Relaxed structures: WMoSi3C5

In WMoSi3C5, every W atom was replaced by Cr or Ta. Each began in the structure of WMoSi3C5, and the atoms and the lattice relaxed within its symmetry.

WMoSi3C5 (R3m), relaxed in SG4 (VASP):
{"group": "R3m", "cell": {"a": 3.078, "c": 40.938}, "sites": [["C", "3a", 0, 0, 0.1362], ["C", "3a", 0, 0, 0.3935], ["C", "3a", 0, 0, 0.6042], ["C", "3a", 0, 0, 0.8637], ["C", "3a", 0, 0, 0.999], ["Mo", "3a", 0, 0, 0.5533], ["Si", "3a", 0, 0, 0.3472], ["Si", "3a", 0, 0, 0.8163], ["Si", "3a", 0, 0, 0.9522], ["W", "3a", 0, 0, 0.0843]]}

WMoSi3C5 (R3m), relaxed in HSE06 (our DFT code):
{"group": "R3m", "cell": {"a": 3.087, "c": 40.929}, "sites": [["C", "3a", 0, 0, 0.0009], ["C", "3a", 0, 0, 0.1359], ["C", "3a", 0, 0, 0.3957], ["C", "3a", 0, 0, 0.6062], ["C", "3a", 0, 0, 0.8638], ["Mo", "3a", 0, 0, 0.447], ["Si", "3a", 0, 0, 0.0479], ["Si", "3a", 0, 0, 0.1839], ["Si", "3a", 0, 0, 0.6528], ["W", "3a", 0, 0, 0.916]]}

WMoSi3C5 (R3m), relaxed in HSE12s (our DFT code):
{"group": "R3m", "cell": {"a": 3.081, "c": 40.819}, "sites": [["C", "3a", 0, 0, 0.0009], ["C", "3a", 0, 0, 0.1358], ["C", "3a", 0, 0, 0.3957], ["C", "3a", 0, 0, 0.6062], ["C", "3a", 0, 0, 0.8637], ["Mo", "3a", 0, 0, 0.447], ["Si", "3a", 0, 0, 0.0479], ["Si", "3a", 0, 0, 0.1839], ["Si", "3a", 0, 0, 0.6528], ["W", "3a", 0, 0, 0.9161]]}

CrMoSi3C5 (R3m), spin-polarized, relaxed in HSE06 (our DFT code):
{"group": "R3m", "cell": {"a": 3.102, "c": 39.657}, "sites": [["C", "3a", 0, 0, 0.1372], ["C", "3a", 0, 0, 0.3953], ["C", "3a", 0, 0, 0.6023], ["C", "3a", 0, 0, 0.8667], ["C", "3a", 0, 0, 0.9986], ["Cr", "3a", 0, 0, 0.9183], ["Mo", "3a", 0, 0, 0.4481], ["Si", "3a", 0, 0, 0.0468], ["Si", "3a", 0, 0, 0.1869], ["Si", "3a", 0, 0, 0.6498]]}

CrMoSi3C5 (R3m), spin-polarized, relaxed in HSE12s (our DFT code):
{"group": "R3m", "cell": {"a": 3.097, "c": 39.643}, "sites": [["C", "3a", 0, 0, 0.0012], ["C", "3a", 0, 0, 0.1336], ["C", "3a", 0, 0, 0.3973], ["C", "3a", 0, 0, 0.6046], ["C", "3a", 0, 0, 0.863], ["Cr", "3a", 0, 0, 0.0817], ["Mo", "3a", 0, 0, 0.552], ["Si", "3a", 0, 0, 0.35], ["Si", "3a", 0, 0, 0.8133], ["Si", "3a", 0, 0, 0.9532]]}

TaMoSi3C5 (R3m), relaxed in SG4 (VASP):
{"group": "R3m", "cell": {"a": 3.126, "c": 40.641}, "sites": [["C", "3a", 0, 0, 0.0005], ["C", "3a", 0, 0, 0.1359], ["C", "3a", 0, 0, 0.3954], ["C", "3a", 0, 0, 0.6064], ["C", "3a", 0, 0, 0.8636], ["Mo", "3a", 0, 0, 0.447], ["Si", "3a", 0, 0, 0.048], ["Si", "3a", 0, 0, 0.1837], ["Si", "3a", 0, 0, 0.6527], ["Ta", "3a", 0, 0, 0.9166]]}

TaMoSi3C5 (R3m), relaxed in HSE06 (our DFT code):
{"group": "R3m", "cell": {"a": 3.136, "c": 40.679}, "sites": [["C", "3a", 0, 0, 0.0005], ["C", "3a", 0, 0, 0.1354], ["C", "3a", 0, 0, 0.3954], ["C", "3a", 0, 0, 0.6063], ["C", "3a", 0, 0, 0.8635], ["Mo", "3a", 0, 0, 0.4472], ["Si", "3a", 0, 0, 0.048], ["Si", "3a", 0, 0, 0.184], ["Si", "3a", 0, 0, 0.6526], ["Ta", "3a", 0, 0, 0.917]]}

TaMoSi3C5 (R3m), relaxed in HSE12s (our DFT code):
{"group": "R3m", "cell": {"a": 3.131, "c": 40.583}, "sites": [["C", "3a", 0, 0, 0.0005], ["C", "3a", 0, 0, 0.1354], ["C", "3a", 0, 0, 0.3954], ["C", "3a", 0, 0, 0.6063], ["C", "3a", 0, 0, 0.8634], ["Mo", "3a", 0, 0, 0.4472], ["Si", "3a", 0, 0, 0.048], ["Si", "3a", 0, 0, 0.184], ["Si", "3a", 0, 0, 0.6527], ["Ta", "3a", 0, 0, 0.9171]]}
